Relaxed structures: Mn2PCl

Biaxial strain was applied to Mn2PCl in the (001) plane. Positive strain is tensile. Indices refer to the conventional cell of the ordered crystal (Cm). On the hexagonal axes of the simpler crystal in which P and Cl aren't told apart, (001) is of the type {0001}. The atoms and the rest of the lattice relaxed, so that the only stress is the imposed one.

Mn2PCl (Cm), +1.2% biaxial strain in the (001) plane, spin-polarized, relaxed in PBEsol:
{"group": "Cm", "cell": {"a": 5.166, "b": 2.993, "c": 7.613, "beta": 90.91}, "sites": [["Cl", "2a", 0.3332, 0, 0.8265], ["Mn", "2a", 0.165, 0.5, 0.0453], ["Mn", "2a", 0.3347, 0, 0.5291], ["P", "2a", 0.1671, 0.5, 0.3491]]}

Mn2PCl (Cm), +2.4% biaxial strain in the (001) plane, spin-polarized, relaxed in PBEsol:
{"group": "Cm", "cell": {"a": 5.227, "b": 3.028, "c": 7.599, "beta": 90.68}, "sites": [["Cl", "2a", 0.1677, 0.5, 0.1731], ["Mn", "2a", 0.1639, 0.5, 0.4719], ["Mn", "2a", 0.3383, 0, 0.9547], ["P", "2a", 0.3302, 0, 0.6502]]}
